Relaxed structures: Ga2TeS

Sheets with different numbers of (100) layers were taken from layered Ga2TeS, stacked as in the bulk. Indices refer to the conventional cell of the ordered crystal (C2/m). Each sheet stands free in vacuum, and its atoms and in-plane lattice relaxed.

Ga2TeS (C2/m), relaxed in rVV10 (our DFT code):
{"group": "C2/m", "cell": {"a": 16.709, "b": 3.936, "c": 6.739, "beta": 93.58}, "sites": [["Ga", "4i", 0.0739, 0.5, 0.5229], ["Ga", "4i", 0.074, 0, 0.0059], ["S", "4i", 0.131, 0.5, 0.8558], ["Te", "4i", 0.158, 0, 0.3612]]}

Ga2TeS (C2/m), relaxed in r2SCAN+D3(BJ) (our DFT code):
{"group": "C2/m", "cell": {"a": 16.797, "b": 3.852, "c": 6.595, "beta": 93.71}, "sites": [["Ga", "4i", 0.0721, 0.5, 0.5236], ["Ga", "4i", 0.0722, 0, 0.0059], ["S", "4i", 0.1282, 0.5, 0.8569], ["Te", "4i", 0.154, 0, 0.3622]]}

A sheet of Ga2TeS (C2/m), 1 layer, relaxed in HSE06+D3 (VASP):
8
Lattice="6.6007 0 0 0 3.8542 0 0 0 18.2688" pbc="T T F"
Te 4.373 0 6.535
S 1.085 1.927 6.976
Ga 0.039 0 7.913
Ga 3.222 1.927 7.915
Ga 6.561 0 10.355
Ga 3.378 1.927 10.354
S 5.516 1.927 11.292
Te 2.228 0 11.734

A sheet of Ga2TeS (C2/m), 1 layer, relaxed in rVV10 (our DFT code):
8
Lattice="6.717 0 0 0 3.9337 0 0 0 18.2688" pbc="T T F"
Te 4.444 0 6.496
S 1.103 1.967 6.951
Ga 0.033 0 7.9
Ga 3.28 1.967 7.903
Ga 6.684 0 10.369
Ga 3.437 1.967 10.366
S 5.614 1.967 11.318
Te 2.273 0 11.773

A sheet of Ga2TeS (C2/m), 1 layer, relaxed in r2SCAN+D3(BJ) (our DFT code):
8
Lattice="6.5887 0 0 0 3.8566 0 0 0 18.2688" pbc="T T F"
Te 4.361 0 6.547
S 1.081 1.928 6.987
Ga 0.037 0 7.923
Ga 3.217 1.928 7.925
Ga 6.552 0 10.346
Ga 3.372 1.928 10.343
S 5.508 1.928 11.281
Te 2.227 0 11.722

A sheet of Ga2TeS (C2/m), 2 layers, relaxed in HSE06+D3 (VASP):
16
Lattice="6.6059 0 0 0 3.8523 0 0 0 26.6066" pbc="T T F"
Te 4.408 0 6.459
S 1.117 1.926 6.92
Ga 0.063 0 7.848
Ga 3.262 1.926 7.845
Ga 6.585 0 10.291
Ga 3.416 1.926 10.285
S 5.548 1.926 11.238
Te 2.251 0 11.652
Te 3.842 1.926 14.954
S 0.545 0 15.369
Ga 2.677 0 16.321
Ga 6.114 1.926 16.316
Ga 2.831 0 18.762
Ga 6.03 1.926 18.758
S 4.976 0 19.686
Te 1.685 1.926 20.147

A sheet of Ga2TeS (C2/m), 2 layers, relaxed in rVV10 (our DFT code):
16
Lattice="6.728 0 0 0 3.9349 0 0 0 26.6066" pbc="T T F"
Te 4.473 0 6.49
S 1.129 1.967 6.968
Ga 0.048 0 7.904
Ga 3.316 1.967 7.904
Ga 6.705 0 10.372
Ga 3.471 1.967 10.368
S 5.646 1.967 11.338
Te 2.287 0 11.763
Te 3.919 1.967 14.844
S 0.56 0 15.269
Ga 2.734 0 16.239
Ga 6.229 1.967 16.235
Ga 2.89 0 18.702
Ga 6.158 1.967 18.703
S 5.076 0 19.638
Te 1.733 1.967 20.117

A sheet of Ga2TeS (C2/m), 2 layers, relaxed in r2SCAN+D3(BJ) (our DFT code):
16
Lattice="6.5919 0 0 0 3.8542 0 0 0 26.6066" pbc="T T F"
Te 4.392 0 6.517
S 1.111 1.927 6.98
Ga 0.057 0 7.905
Ga 3.254 1.927 7.903
Ga 6.572 0 10.327
Ga 3.409 1.927 10.321
S 5.539 1.927 11.276
Te 2.249 0 11.686
Te 3.832 1.927 14.921
S 0.541 0 15.331
Ga 2.671 0 16.286
Ga 6.1 1.927 16.28
Ga 2.826 0 18.703
Ga 6.023 1.927 18.702
S 4.969 0 19.626
Te 1.689 1.927 20.089
